Computed properties of Y5NiTe4 (I4/m)

Y5NiTe4 was derived from Y5NiSe4 (I4/m) by replacing Se by Te.

PBEsol: plane-wave DFT, gave the structure
HSE06: hybrid DFT, relaxed for itself
MACE-MPA-0: machine-learned potential, relaxed for itself
r2SCAN: meta-GGA DFT, relaxed for itself

Computing times, on virtual CPUs of a shared AMD EPYC server
Method | k-points | One run
PBEsol | 6×6×6 | 48 s on 1 CPU
r2SCAN | 6×6×6 | 54 s on 1 CPU
HSE06 | 6×6×6 | 47 s on 12 CPUs
MACE-MPA-0 | n/a | under 1 s on 1 CPU
PBEsol+DMFT (w2dynamics) | 6×6×6 | not given
One run is the wall time to compute the 10-atom cell from scratch, at fixed geometry with those k-points, plus any analysis of its bands, orbitals and charges, which differs between methods. DMFT's k-points and times are for primitive cells, which can have fewer atoms, and one run covers its bands and all the iterations of its loop.

The properties listed below are for a state with no moment on Ni. HSE06 tends to make a metal's bands too wide and its moments too large, so a GGA is often nearer to measurement. The density of states is a broadened average over interpolated bands, and can be 20% or more from the value at the Fermi level itself.

Tetragonal, I4/m (No. 87), with a = 9.460 Å, c = 6.025 Å
Ni 2b (0, 0, 1/2)
Te 8h (0.310, 0.086, 0)
Y 2a (0, 0, 0), 8h (0.238, 0.405, 0)

Property | PBEsol | HSE06 | MACE-MPA-0 | r2SCAN
Formation energy (eV/atom) | −1.171 | −1.321 | −1.168 | −1.334
Volume per atom (Å³) | 26.96 | 28.06 | 28.38 | 28.45
Bulk modulus (GPa) | 63 | n/a | 55 | n/a
Density of states at E_F (states/eV per atom) | 0.74 | 0.68 | n/a | 0.77
Shear modulus (GPa) | 33 | n/a | 30 | n/a
Debye temperature from elasticity (K) | 253 | n/a | 243 | n/a
Highest phonon at Γ (cm⁻¹) | 189 | 194 | 183 | 198

It has no band gap in PBEsol, and the states at the Fermi level are mainly Y d. It has none in HSE06 either. Dynamical mean-field theory (PBEsol+DMFT in w2dynamics; U = 8.5 eV and J = 0.93 eV on Ni d; a static U of 2 eV on Te p) describes the paramagnet at 600 K. Such results depend on U and J, and some true Mott insulators stay metals. The paramagnet is a Fermi liquid. It has a mass enhancement of 1.0 and no large unscreened d moment.

At 0 K, PBEsol finds no imaginary vibration at the zone centre, though r2SCAN finds it unstable, with imaginary vibration at the zone centre (down to 52i cm⁻¹).